Relaxed structures: WMoSSe3

In a sheet of WMoSSe3, every Mo atom was replaced by V, Nb or Re. Each began in the structure of WMoSSe3, and the atoms and the in-plane lattice relaxed within its symmetry.

A sheet of WMoSSe3, relaxed in PBEsol (Quantum ESPRESSO):
6
Lattice="5.6001 0 0 0 3.2346 0 0 0 16.4041" pbc="T T F"
Se 1.917 0 6.508
S 4.717 1.617 6.675
W 3.798 0 8.19
Mo 0.973 1.617 8.192
Se 1.918 0 9.861
Se 4.72 1.617 9.893

A sheet of WVSSe3, relaxed in PBEsol (Quantum ESPRESSO):
6
Lattice="5.6183 0 0 0 3.2439 0 0 0 16.3653" pbc="T T F"
Se 1.895 0 6.568
S 4.765 1.622 6.684
W 3.839 0 8.173
V 0.948 1.622 8.166
Se 1.889 0 9.763
Se 4.767 1.622 9.862

A sheet of WNbSSe3, relaxed in PBEsol (Quantum ESPRESSO):
6
Lattice="5.7586 0 0 0 3.3212 0 0 0 16.4335" pbc="T T F"
Se 2.005 0 6.509
S 4.817 1.661 6.731
W 3.89 0 8.21
Nb 1.017 1.661 8.196
Se 1.995 0 9.886
Se 4.829 1.661 9.893

A sheet of WReSSe3, unstable to distortion according to a learned potential, relaxed in PBEsol (Quantum ESPRESSO):
6
Lattice="5.6541 0 0 0 3.1686 0 0 0 16.3994" pbc="T T F"
Se 1.954 0 6.599
S 4.757 1.584 6.564
W 3.988 0 8.188
Re 0.805 1.584 8.191
Se 1.957 0 9.776
Se 4.756 1.584 10.005

A sheet of WVSSe3, held on the lattice of WMoSSe3, relaxed in PBEsol (Quantum ESPRESSO):
6
Lattice="5.6 0 0 0 3.2345 0 0 0 16.4041" pbc="T T F"
Se 1.888 0 6.582
S 4.749 1.617 6.695
W 3.828 0 8.19
V 0.943 1.617 8.184
Se 1.882 0 9.783
Se 4.751 1.617 9.884
